Orthorhombic Ta3Mn3Sb2 from first principles

Ta3Mn3Sb2 was built from Ta3Nb3Sb2 (Pmm2; itself made from Nb3Sb by substitution) by replacing Nb by Mn.

How was it computed?
Structure relaxed by PBE in a DFT program. Also run on that structure: r2SCAN. Relaxed separately: the machine-learned potential PET-OMat-S.

Computing times, on virtual CPUs of a shared Intel Xeon (Granite Rapids) server
Method | k-points | One run
PBE | 7×7×7 | 4.6 min on 2 CPUs
r2SCAN | 7×7×7 | 5.4 min on 2 CPUs
PET-OMat-S | n/a | under 1 s on 1 CPU
One run is the wall time to compute the 8-atom cell from scratch, at fixed geometry with those k-points, plus any analysis of its bands, orbitals and charges, which differs between methods.

The density of states is a broadened average over interpolated bands, and can be 20% or more from the value at the Fermi level itself. The formation energy's elemental references include antiferromagnetic fcc Mn. Bulk Ta3Mn3Sb2 was computed with parallel spins. At its relaxed geometry under PBE, the lower of two antiparallel starts ends within 15 meV per magnetic atom, so the true order is left open.

Where are the atoms?
The crystal is orthorhombic (Pmm2). Its primitive cell in POSCAR format:
Ta3Mn3Sb2
1.0
5.0762 0 0
0 5.2079 0
0 0 5.0441
Mn Sb Ta
3 2 3
Direct
0.2521 0 0.4756
0.7479 0 0.4756
0 0.5 0.7625
0 0 0.9618
0.5 0.5 0.5249
0 0.5 0.2604
0.5 0.7494 0.0196
0.5 0.2506 0.0196

What does the calculation predict?
Property | PBE | PET-OMat-S | r2SCAN
Formation energy (eV/atom) | 0.111 | 0.077 | n/a
Spin moment per atom (μB) | 0.69 | n/a | 0.95
Volume per atom (Å³) | 16.67 | 16.85 | n/a
Bulk modulus (GPa) | n/a | 102 | n/a
Density of states at E_F (states/eV per atom) | 0.64 | n/a | 0.88

It has no band gap in PBE, and the states at the Fermi level are mainly Mn d and Ta d.

What is known of its stability?
At 0 K, PET-OMat-S finds no imaginary vibration in a supercell of 64 atoms. In PBE it is unstable against its elements.